Relaxed structures: GdZnPO

A uniaxial stress strained GdZnPO along [1-100]. Positive strain is tensile. Indices refer to the conventional cell of the ordered crystal (R-3m). The atoms and the rest of the lattice relaxed, so that the only stress is the imposed one.

GdZnPO (R-3m), -0.5% uniaxial strain along [1-100], spin-polarized, relaxed in PBEsol (VASP):
{"group": "C2/m", "cell": {"a": 6.688, "b": 3.887, "c": 10.313, "beta": 102.48}, "sites": [["Gd", "4i", 0.1194, 0.5, 0.8581], ["O", "4i", 0.1954, 0.5, 0.0845], ["P", "4i", 0.1126, 0, 0.3375], ["Zn", "4i", 0.1966, 0, 0.5877]]}

GdZnPO (R-3m), +0.5% uniaxial strain along [1-100], spin-polarized, relaxed in PBEsol (VASP):
{"group": "C2/m", "cell": {"a": 6.756, "b": 3.875, "c": 10.299, "beta": 102.64}, "sites": [["Gd", "4i", 0.1193, 0.5, 0.8582], ["O", "4i", 0.1943, 0.5, 0.0846], ["P", "4i", 0.1124, 0, 0.3375], ["Zn", "4i", 0.1954, 0, 0.5882]]}

GdZnPO (R-3m), +1% uniaxial strain along [1-100], spin-polarized, relaxed in PBEsol (VASP):
{"group": "C2/m", "cell": {"a": 6.789, "b": 3.868, "c": 10.292, "beta": 102.72}, "sites": [["Gd", "4i", 0.1193, 0.5, 0.8583], ["O", "4i", 0.1938, 0.5, 0.0846], ["P", "4i", 0.1122, 0, 0.3375], ["Zn", "4i", 0.1949, 0, 0.5884]]}

GdZnPO (R-3m), +1% uniaxial strain along [1-100], other dimensions held, spin-polarized, relaxed in PBEsol (VASP):
{"group": "C2/m", "cell": {"a": 6.789, "b": 3.881, "c": 10.311, "beta": 102.68}, "sites": [["Gd", "4i", 0.1194, 0.5, 0.8585], ["O", "4i", 0.194, 0.5, 0.0845], ["P", "4i", 0.1123, 0, 0.3376], ["Zn", "4i", 0.1954, 0, 0.5885]]}
